Trigonal Ba7V2Al11 from first principles

The starting structure is that of Ba7Al13 (P-3m1), with the Al on one of its sites replaced by V.

VASP relaxed the atoms and the lattice in PBE, with PBE PAW potentials (Al, V_pv, Ba_sv_GW), a 520 eV cutoff, Gaussian smearing of 0.1 eV and 5×5×2 k-points along the computed cell's own vectors. The spins are collinear and spin–orbit coupling is left out, so no moment has an orbital part. An atom's moment is the part within a sphere round it, so the atoms' moments needn't add up to the cell's. In a test, such moments on V to Ni lay typically 0.2 to 0.4 μB from measured ordered moments. In a test, a search of spin orders like the one below ended with antiparallel spins for three in four known antiferromagnets, and with parallel ones for seven in eight ferromagnets.

Computing times, on virtual CPUs of a shared Intel Xeon server
Method | k-points | Work | Runs | Total CPU time
PBE (VASP) | 5×5×2 | 1 cell of 20 atoms, relaxed | 5 | 3.4 h
A total includes any relaxation, mostly from another method's geometry, and further runs for band edges, spin states, other properties or references, whose cells and meshes can differ.

The PBE formation energy is against the pure elements, each relaxed by the same method, and has no fitted corrections. In a test on known compounds, such values lay typically 0.05 eV per atom from measured enthalpies, and over 0.18 in one case of ten. It doesn't show whether the crystal is stable against other compounds.

The crystal is trigonal (P-3m1). Its 20-atom cell in POSCAR format:
Ba7V2Al11
1.0
6.0379 0 0
-3.0189 5.2289 0
0 0 17.2524
Al V Ba
11 2 7
Direct
0.5 0.5 0.5
0 0.5 0.5
0.5 0 0.5
0.8304 0.1696 0.7805
0.8304 0.6607 0.7805
0.3393 0.1696 0.7805
0.6607 0.8304 0.2195
0.3333 0.6667 0.0955
0.6667 0.3333 0.9045
0.1696 0.8304 0.2195
0.1696 0.3393 0.2195
0.3333 0.6667 0.3631
0.6667 0.3333 0.6369
0.6667 0.3333 0.322
0.3333 0.6667 0.678
0.6667 0.3333 0.1088
0.3333 0.6667 0.8912
0 0 0.6074
0 0 0.3926
0 0 0

Spin moments in μB, in the same order of atoms:
PBE: 0.00 0.00 0.00 0.00 0.00 0.00 0.00 0.00 0.00 0.00 0.00 2.50 −2.50 0.02 −0.02 0.00 0.00 −0.02 0.02 0.00

Net spin moment of the 20-atom cell: PBE gives 0.00 μB
Formation energy: PBE gives −0.077 eV/atom
Volume: PBE gives 27.23 Å³ per atom

In PBE the state given has antiparallel spins that cancel, and no gap or one of under 0.1 eV. Its spins started with sizes of 2.5 μB on V. The crystal was first relaxed from a start with parallel spins, and one other pattern of signs was then tried at that geometry. That lay 42 meV per atom of V below the first state, so it was relaxed in its turn and is the one given. The first had parallel spins, with a net moment of 6.07 μB for this cell. An order that wasn't tried may lie lower. The relaxation kept the symmetry of the atoms and their starting spins. Any distortions of under 0.02 Å were then averaged out.